Crystal record: Al2CTe (R3m)

Al2CTe was built from Al2CS (R3m; itself made from GaSb by substitution) by replacing S by Te.

PBE+D3(BJ): plane-wave DFT (Quantum ESPRESSO), gave the structure
r2SCAN+rVV10: meta-GGA DFT (VASP), relaxed for itself

Computing times, on virtual CPUs of a shared server
Method | k-points | One run
PBE+D3(BJ) (Quantum ESPRESSO) | 12×12×12 | 1.7 min on 8 CPUs
r2SCAN+rVV10 (VASP) | 12×12×12 | not given
One run is the wall time to compute the 4-atom cell from scratch, at fixed geometry with those k-points, plus any analysis of its bands, orbitals and charges, which differs between methods.

The density of states is a broadened average over interpolated bands, and can be 20% or more from the value at the Fermi level itself. Spin-orbit coupling is left out of the properties listed below, though the crystal holds Te. The formation energy's elemental references include diamond-cubic C.

Property | PBE+D3(BJ) | r2SCAN+rVV10
Band gap (eV) | 0.00 | 0.34
Formation energy (eV/atom) | 0.058 | −0.046
Volume per atom (Å³) | 18.82 | 19.08
Density of states at E_F (states/eV per atom) | 0.06 | n/a

It has no band gap in PBE+D3(BJ).

At 0 K, local-orbital LDA in the program SIESTA finds no imaginary vibration at the zone centre. In PBE+D3(BJ) it is unstable against its elements.

Trigonal, R3m (No. 160, hexagonal axes), with a = 3.624 Å, c = 19.858 Å
C 3a (0, 0, 0.8731)
Al 3a (0, 0, 0.9704), 3a (0, 0, 0.5260)
Te 3a (0, 0, 0.3805)